K4Pt2Se3S (C2)

This crystal was derived from K2PtSe2 (Immm) by replacing 25% of the Se by S in an ordered pattern.

Method
The DFT code relaxed the cell in r2SCAN, with the DFT code's soft PAW datasets, plane waves to 500 eV, Gaussian smearing of 0.02 eV. That geometry also served for the hybrid HSE06. A copy was also relaxed with PBEsol.

Computing times, on virtual CPUs of a shared AMD EPYC server
Method | k-points | One run
r2SCAN | 5×5×4 | 1.9 min on 1 CPU
PBEsol | 5×5×4 | 70 s on 1 CPU
r2SCAN+SOC | 5×5×4 | 2.6 min on 2 CPUs
HISS | 3×3×2 | 82 s on 1 CPU
HSE06 | 3×3×2 | 80 s on 1 CPU
One run is the wall time to compute the 10-atom cell from scratch, at fixed geometry with those k-points, plus any analysis of its bands, orbitals and charges, which differs between methods.

Spin-orbit coupling is left out of the properties listed below, though the crystal holds Pt. The formation energy's elemental references include the S8 molecule.

Properties
Band gap (eV): r2SCAN gives 1.24, HSE06 gives 2.05, PBEsol gives 0.92
Formation energy (eV/atom): r2SCAN gives −1.088, PBEsol gives −0.914
Volume per atom (Å³): r2SCAN gives 26.35, PBEsol gives 25.75
Mean static permittivity: r2SCAN gives 8.9, PBEsol gives 10.2
Bulk modulus (GPa): PBEsol gives 33

In r2SCAN the gap is indirect; the valence edge is mainly Pt d and Se p. The hybrid HISS in a DFT program disagrees on the band gap, giving 2.58 eV.

Stability
At 0 K, r2SCAN finds no imaginary vibration at the zone centre. Its r2SCAN energy of mixing from K2PtSe2 and K2PtS2 in the Immm structure is +5 meV/atom.

Structure
data_K4Pt2Se3S
_symmetry_space_group_name_H-M 'C2'
_symmetry_Int_Tables_number 5
_cell_length_a 10.338
_cell_length_b 7.337
_cell_length_c 7.452
_cell_angle_alpha 90
_cell_angle_beta 111.17
_cell_angle_gamma 90
loop_
_atom_site_label
_atom_site_fract_x
_atom_site_fract_y
_atom_site_fract_z
K1 0.3008 0.9977 0.1475
K2 0.1968 0.4943 0.3446
S1 0 0.2131 0
Se1 0 0.2276 0.5
Se2 0 0.7786 0
Se3 0 0.7844 0.5
Pt1 0.0003 0.0061 0.2467